Relaxed structures: AgCuAl2

In AgCuAl2, every Cu atom was replaced by Ti or Ni. Each began in the structure of AgCuAl2, and the atoms and the lattice relaxed within its symmetry.

AgCuAl2 (P-6m2), relaxed in PBE (GPAW):
{"group": "P-6m2", "cell": {"a": 2.907, "c": 8.432}, "sites": [["Ag", "1f", "2/3", "1/3", 0.5], ["Al", "2g", 0, 0, 0.2319], ["Cu", "1e", "2/3", "1/3", 0]]}

AgCuAl2 (P-6m2), relaxed in AM05 (Quantum ESPRESSO):
{"group": "P-6m2", "cell": {"a": 2.857, "c": 8.313}, "sites": [["Ag", "1f", "2/3", "1/3", 0.5], ["Al", "2g", 0, 0, 0.2324], ["Cu", "1e", "2/3", "1/3", 0]]}

AgCuAl2 (P-6m2), relaxed in r2SCAN (VASP):
{"group": "P-6m2", "cell": {"a": 2.865, "c": 8.364}, "sites": [["Ag", "1f", "2/3", "1/3", 0.5], ["Al", "2g", 0, 0, 0.2315], ["Cu", "1e", "2/3", "1/3", 0]]}

AgCuAl2 (P-6m2), relaxed in LDA (CP2K):
{"group": "P-6m2", "cell": {"a": 2.844, "c": 8.211}, "sites": [["Ag", "1f", "2/3", "1/3", 0.5], ["Al", "2g", 0, 0, 0.2314], ["Cu", "1e", "2/3", "1/3", 0]]}

AgTiAl2 (P-6m2), relaxed in AM05 (Quantum ESPRESSO):
{"group": "P-6m2", "cell": {"a": 2.885, "c": 8.899}, "sites": [["Ag", "1f", "2/3", "1/3", 0.5], ["Al", "2g", 0, 0, 0.2515], ["Ti", "1e", "2/3", "1/3", 0]]}

AgNiAl2 (P-6m2), relaxed in AM05 (Quantum ESPRESSO):
{"group": "P-6m2", "cell": {"a": 2.838, "c": 8.113}, "sites": [["Ag", "1f", "2/3", "1/3", 0.5], ["Al", "2g", 0, 0, 0.2227], ["Ni", "1e", "2/3", "1/3", 0]]}

AgNiAl2 (P-6m2), relaxed in r2SCAN (VASP):
{"group": "P-6m2", "cell": {"a": 2.845, "c": 8.154}, "sites": [["Ag", "1f", "2/3", "1/3", 0.5], ["Al", "2g", 0, 0, 0.2213], ["Ni", "1e", "2/3", "1/3", 0]]}

AgNiAl2 (P-6m2), relaxed in LDA (CP2K):
{"group": "P-6m2", "cell": {"a": 2.815, "c": 8.011}, "sites": [["Ag", "1f", "2/3", "1/3", 0.5], ["Al", "2g", 0, 0, 0.2212], ["Ni", "1e", "2/3", "1/3", 0]]}

AgTiAl2 (P-6m2), held on the lattice of AgCuAl2, relaxed in PBE (GPAW):
{"group": "P-6m2", "cell": {"a": 2.907, "c": 8.432}, "sites": [["Ag", "1f", "2/3", "1/3", 0.5], ["Al", "2g", 0, 0, 0.2516], ["Ti", "1e", "2/3", "1/3", 0]]}

AgTiAl2 (P-6m2), held on the lattice of AgCuAl2, relaxed in AM05 (Quantum ESPRESSO):
{"group": "P-6m2", "cell": {"a": 2.857, "c": 8.314}, "sites": [["Ag", "1f", "2/3", "1/3", 0.5], ["Al", "2g", 0, 0, 0.2522], ["Ti", "1e", "2/3", "1/3", 0]]}

AgTiAl2 (P-6m2), held on the lattice of AgCuAl2, relaxed in r2SCAN (VASP):
{"group": "P-6m2", "cell": {"a": 2.865, "c": 8.364}, "sites": [["Ag", "1f", "2/3", "1/3", 0.5], ["Al", "2g", 0, 0, 0.2526], ["Ti", "1e", "2/3", "1/3", 0]]}

AgTiAl2 (P-6m2), held on the lattice of AgCuAl2, relaxed in LDA (CP2K):
{"group": "P-6m2", "cell": {"a": 2.844, "c": 8.21}, "sites": [["Ag", "1f", "2/3", "1/3", 0.5], ["Al", "2g", 0, 0, 0.2516], ["Ti", "1e", "2/3", "1/3", 0]]}
